Relaxed structures: OsSi

Films of OsSi with (001) faces were cut to different thicknesses. Each has the bulk's composition, and bare surfaces. The in-plane lattice was held at the bulk's, and all atoms relaxed.

The (001) surface of OsSi (P213), 4.7 Å film, relaxed in PBEsol (VASP):
8
Lattice="4.7489 0 0 0 4.7489 0 0 0 16.9259" pbc="T T F"
Si 3.975 0.944 6.779
Os 1.588 1.653 7.025
Si 3.175 3.343 7.631
Os 0.759 3.988 7.807
Os 3.134 0.761 9.119
Si 0.801 1.406 9.295
Os 3.963 3.096 9.901
Si 1.601 3.805 10.147

The (001) surface of OsSi (P213), 7.1 Å film, relaxed in PBEsol (VASP):
12
Lattice="4.7489 0 0 0 4.7489 0 0 0 19.3004" pbc="T T F"
Si 4.167 1.191 6.893
Os 1.786 1.558 7.013
Si 2.854 3.678 7.214
Os 0.477 3.852 7.88
Si 0.782 1.304 9.11
Os 3.127 0.466 9.175
Os 3.996 2.84 10.126
Si 1.593 3.679 10.19
Os 1.897 1.478 11.421
Si 4.269 1.304 12.086
Os 0.588 3.932 12.288
Si 2.956 3.565 12.407

The (001) surface of OsSi (P213), 9.5 Å film, relaxed in PBEsol (VASP):
16
Lattice="4.7489 0 0 0 4.7489 0 0 0 21.6749" pbc="T T F"
Si 4.009 0.961 6.705
Os 1.621 1.699 6.977
Si 3.151 3.288 7.812
Os 0.656 4.038 7.894
Os 3.106 0.625 9.142
Si 0.748 1.482 9.081
Os 4.086 3.03 10.243
Si 1.62 3.897 10.277
Si 3.994 0.852 11.398
Os 1.712 1.719 11.432
Os 0.731 4.124 12.533
Si 3.122 3.267 12.593
Os 3.031 0.711 13.78
Si 0.776 1.461 13.863
Os 3.996 3.05 14.698
Si 1.634 3.788 14.97
